Relaxed structures: CsCuO2

In CsCuO2, every O atom was replaced by S or Se. Each began in the structure of CsCuO2, and the atoms and the lattice relaxed within its symmetry.

CsCuO2 (Cmcm), relaxed in PBEsol (VASP):
{"group": "Cmcm", "cell": {"a": 5.26, "b": 11.986, "c": 5.451}, "sites": [["Cs", "4c", 0, 0.3149, 0.25], ["Cu", "4c", 0, 0.002, 0.25], ["O", "8f", 0, 0.1014, 0.5039]]}

CsCuO2 (Cmcm), relaxed in LDA (SIESTA):
{"group": "Cmcm", "cell": {"a": 5.014, "b": 11.831, "c": 5.418}, "sites": [["Cs", "4c", 0, 0.3128, 0.25], ["Cu", "4c", 0, 0.0028, 0.25], ["O", "8f", 0, 0.1025, 0.505]]}

CsCuS2 (Cmcm), relaxed in LDA (SIESTA):
{"group": "Cmcm", "cell": {"a": 5.991, "b": 12.783, "c": 6.626}, "sites": [["Cs", "4c", 0, 0.3368, 0.25], ["Cu", "4c", 0, 0.0041, 0.25], ["S", "8f", 0, 0.1123, 0.5061]]}

CsCuSe2 (Cmcm), unstable to distortion according to a learned potential, relaxed in LDA (SIESTA):
{"group": "Cmcm", "cell": {"a": 6.232, "b": 12.859, "c": 7.019}, "sites": [["Cs", "4c", 0, 0.3496, 0.25], ["Cu", "4c", 0, 0.0038, 0.25], ["Se", "8f", 0, 0.1194, 0.5053]]}
